Tetragonal TiVCN from first principles

This crystal was built from TiNbCN (P4mm; itself made from TiN by substitution) by replacing Nb by V.

How was it computed?
The geometry is from r2SCAN (our DFT code, 500 eV cutoff) under symmetry constraints. Values from the hybrid HSE06 (our DFT code), PBEsol (our DFT code) and the hybrid HSEsol+SOC (our DFT code) follow a separate relaxation.

Computing times, on virtual CPUs of a shared AMD EPYC server
Method | k-points | One run
r2SCAN (our DFT code) | 12×12×4 | 60 s on 1 CPU
r2SCAN (VASP) | 12×12×4 | not given
PBEsol (our DFT code) | 12×12×4 | 39 s on 1 CPU
revTPSS (VASP) | 12×12×4 | not given
HSE06 (our DFT code) | 10×10×3 | 1.9 min on 2 CPUs
HSEsol+SOC (our DFT code) | 10×10×3 | 2.5 min on 12 CPUs
One run is the wall time to compute the 8-atom cell from scratch, at fixed geometry with those k-points, plus any analysis of its bands, orbitals and charges, which differs between methods.

The formation energy's elemental references include diamond-cubic C. HSE06 tends to make a metal's bands too wide and its moments too large, so a GGA is often nearer to measurement. HSEsol+SOC tends to make a metal's bands too wide and its moments too large, so a GGA is often nearer to measurement. HSEsol is HSE06's screened hybrid on PBEsol in place of PBE. The density of states is a broadened average over interpolated bands, and can be 20% or more from the value at the Fermi level itself.

What does the calculation predict?
Property | Method and value
Formation energy (eV/atom) | r2SCAN gives −1.185, HSE06 gives −1.114, PBEsol gives −1.138
Volume per atom (Å³) | r2SCAN gives 9.28, HSE06 gives 9.10, PBEsol gives 9.08, HSEsol+SOC gives 8.93
Bulk modulus (GPa) | PBEsol gives 303
Density of states at E_F (states/eV per atom) | r2SCAN gives 0.55, HSE06 gives 0.32, PBEsol gives 0.53, HSEsol+SOC gives 0.33
Shear modulus (GPa) | PBEsol gives 203
Debye temperature from elasticity (K) | PBEsol gives 942
Highest phonon at Γ (cm⁻¹) | PBEsol gives 693

It has no band gap in r2SCAN, and the states at the Fermi level are mainly V d and Ti d. It has none in HSE06 or HSEsol+SOC either.

What is known of its stability?
At 0 K, PBEsol finds an imaginary vibration in a supercell of 256 atoms, which may only come from too few k-points.

Where are the atoms?
Tetragonal, P4mm (No. 99), with a = 2.972 Å, c = 8.406 Å
C 1a (0, 0, 0.750), 1b (1/2, 1/2, 0.000)
N 1a (0, 0, 0.251), 1b (1/2, 1/2, 0.498)
Ti 1a (0, 0, 0.002), 1a (0, 0, 0.501)
V 1b (1/2, 1/2, 0.240), 1b (1/2, 1/2, 0.759)